Magnetic moments of Li2GdZn9 (C2/m)

The starting structure is that of SrZn11 (C2/m), with Sr replaced by Gd, and the Zn on one of its sites replaced by Li.

Method
VASP relaxed the atoms and the lattice in PBE+U, with PBE PAW potentials (Li_sv, Zn, Gd), a 520 eV cutoff, Gaussian smearing of 0.1 eV, U = 6 eV on Gd f and 4×4×5 k-points along the computed cell's own vectors. The spins are collinear and spin–orbit coupling is left out, so no moment has an orbital part. An atom's moment is the part within a sphere round it, so the atoms' moments needn't add up to the cell's. In a test, a search of spin orders like the one below ended with antiparallel spins for three in four known antiferromagnets, and with parallel ones for seven in eight ferromagnets.

Computing times, on virtual CPUs of a shared Intel Xeon server
Method | k-points | Work | Runs | Total CPU time
PBE+U (VASP) | 4×4×5 | 1 cell of 24 atoms, relaxed | 5 | 13 h
A total includes any relaxation, mostly from another method's geometry, and further runs for band edges, spin states, other properties or references, whose cells and meshes can differ.

The PBE+U formation energy is against the pure elements, each relaxed by the same method, and has no fitted corrections. In a test on known compounds, such values lay typically 0.05 eV per atom from measured enthalpies, and over 0.18 in one case of ten. It doesn't show whether the crystal is stable against other compounds.

Structure
The crystal is monoclinic (C2/m). Its 24-atom cell in fractional coordinates:
a, b, c = 8.244, 8.244, 6.826 Å; α, β, γ = 114.84°, 114.84°, 79.45°
Li 0.3318 0.9213 0.1918
Li 0.9213 0.3318 0.1918
Li 0.6682 0.0787 0.8082
Li 0.0787 0.6682 0.8082
Zn 0.1589 0.5734 0.4465
Zn 0.2502 0.2502 0.1282
Zn 0.7498 0.7498 0.8718
Zn 0 0.5 0
Zn 0 0 0
Zn 0.5 0.5 0.5
Zn 0.5 0 0
Zn 0.8338 0.0806 0.276
Zn 0.6667 0.4198 0.8662
Zn 0.5734 0.1589 0.4465
Zn 0.5802 0.3333 0.1338
Zn 0.9194 0.1662 0.724
Zn 0.8411 0.4266 0.5535
Zn 0.1662 0.9194 0.724
Zn 0.3333 0.5802 0.1338
Zn 0.4266 0.8411 0.5535
Zn 0.4198 0.6667 0.8662
Zn 0.0806 0.8338 0.276
Gd 0.7507 0.7507 0.373
Gd 0.2493 0.2493 0.627

Spin moments in μB, in the same order of atoms:
PBE+U: 0.00 0.00 0.00 0.00 0.00 0.00 0.00 0.00 0.00 0.00 0.00 0.00 0.00 0.00 0.00 0.00 0.00 0.00 0.00 0.00 0.00 0.00 6.97 −6.97

Results
Net spin moment of the 24-atom cell: PBE+U gives 0.00 μB
Formation energy: PBE+U gives −0.224 eV/atom
Volume: PBE+U gives 15.92 Å³ per atom

In PBE+U the state given has antiparallel spins that cancel, and no gap or one of under 0.1 eV. Its spins started with sizes of 7 μB on Gd. The crystal was first relaxed from a start with parallel spins, and one other pattern of signs was then tried at that geometry. That lay 9 meV per atom of Gd below the first state, so it was relaxed in its turn and is the one given. The first had parallel spins, with a net moment of 14.40 μB for this cell. So small a difference leaves the true order open. The relaxation kept the symmetry of the atoms and their starting spins. Any distortions of under 0.02 Å were then averaged out.